Computed properties of HgCd2ZnS4 (Pm)

HgCd2ZnS4 was modelled from MgCd2ZnS4 (Pm; itself made from CdS by substitution) by replacing Mg by Hg.

We optimised the atoms and lattice with plane-wave r2SCAN in our DFT code, keeping the symmetry. We then ran the hybrid HSE06 (our DFT code) on the result. For comparison we relaxed it with PBEsol (our DFT code) and the machine-learned potential PET-OMat-S.

Computing times, on virtual CPUs of a shared Intel Xeon (Granite Rapids) server
Method | k-points | One run
r2SCAN (our DFT code) | 4×7×4 | 2.5 min on 1 CPU
r2SCAN (VASP) | 4×7×4 | not given
PBEsol (our DFT code) | 4×7×4 | 1.8 min on 1 CPU
HSE06 (our DFT code) | 2×4×2 | 3.8 min on 1 CPU
PET-OMat-S | n/a | under 1 s on 1 CPU
One run is the wall time to compute the 8-atom cell from scratch, at fixed geometry with those k-points, plus any analysis of its bands, orbitals and charges, which differs between methods.

Spin-orbit coupling is left out of the properties listed below, though the crystal holds Hg. The formation energy's elemental references include the S8 molecule.

The crystal is monoclinic, Pm (No. 6), with a = 6.664 Å, b = 4.058 Å, c = 7.090 Å, β = 90.1°. Its sites are Hg 1b (0.498, 1/2, 0.839); S 1a (0.852, 0, 0.330), 1b (0.388, 1/2, 0.187), 1b (0.884, 1/2, 0.836), 1a (0.381, 0, 0.644); Zn 1a (0.501, 0, 0.333); Cd 1b (0.005, 1/2, 0.173), 1a (0.000, 0, 0.658). Zn has 4 S at 2.34 to 2.40 Å; Cd has 4 S at 2.51 to 2.56 Å; Hg has 4 S at 2.57 to 2.58 Å.

At 0 K, PBEsol finds no imaginary vibration at the zone centre.

Band gap (eV): r2SCAN gives 1.12, HSE06 gives 1.74, PBEsol gives 0.68
Formation energy (eV/atom): r2SCAN gives −0.704, PBEsol gives −0.564, PET-OMat-S gives −0.544
Volume per atom (Å³): r2SCAN gives 23.96, PBEsol gives 23.36, PET-OMat-S gives 24.75
Bulk modulus (GPa): PET-OMat-S gives 55
Harmonic-mean electron mass (m_e): r2SCAN gives 0.132, PBEsol gives 0.092
Harmonic-mean hole mass (m_e): r2SCAN gives 0.33, PBEsol gives 0.24

In r2SCAN the gap is direct; the valence edge is mainly S p.